Relaxed structures: Mn6SnGeC2

Biaxial strain was applied to Mn6SnGeC2 in the (001) plane. Positive strain is tensile. The atoms and the rest of the lattice relaxed, so that the only stress is the imposed one.

Mn6SnGeC2 (P4/mmm), -1.5% biaxial strain in the (001) plane, spin-polarized, relaxed in PBEsol (VASP):
{"group": "P4/mmm", "cell": {"a": 3.736, "c": 7.648}, "sites": [["C", "2h", 0.5, 0.5, 0.2501], ["Ge", "1a", 0, 0, 0], ["Mn", "1c", 0.5, 0.5, 0], ["Mn", "1d", 0.5, 0.5, 0.5], ["Mn", "4i", 0, 0.5, 0.2383], ["Sn", "1b", 0, 0, 0.5]]}

Mn6SnGeC2 (P4/mmm), -3% biaxial strain in the (001) plane, spin-polarized, relaxed in PBEsol (VASP):
{"group": "P4/mmm", "cell": {"a": 3.679, "c": 7.712}, "sites": [["C", "2h", 0.5, 0.5, 0.2506], ["Ge", "1a", 0, 0, 0], ["Mn", "1c", 0.5, 0.5, 0], ["Mn", "1d", 0.5, 0.5, 0.5], ["Mn", "4i", 0, 0.5, 0.238], ["Sn", "1b", 0, 0, 0.5]]}

Mn6SnGeC2 (P4/mmm), -4.5% biaxial strain in the (001) plane, spin-polarized, relaxed in PBEsol (VASP):
{"group": "P4/mmm", "cell": {"a": 3.623, "c": 7.782}, "sites": [["C", "2h", 0.5, 0.5, 0.2516], ["Ge", "1a", 0, 0, 0], ["Mn", "1c", 0.5, 0.5, 0], ["Mn", "1d", 0.5, 0.5, 0.5], ["Mn", "4i", 0, 0.5, 0.2373], ["Sn", "1b", 0, 0, 0.5]]}

Mn6SnGeC2 (P4/mmm), -4.5% biaxial strain in the (001) plane, other dimensions held, spin-polarized, relaxed in PBEsol (VASP):
{"group": "P4/mmm", "cell": {"a": 3.623, "c": 7.588}, "sites": [["C", "2h", 0.5, 0.5, 0.2509], ["Ge", "1a", 0, 0, 0], ["Mn", "1c", 0.5, 0.5, 0], ["Mn", "1d", 0.5, 0.5, 0.5], ["Mn", "4i", 0, 0.5, 0.2381], ["Sn", "1b", 0, 0, 0.5]]}
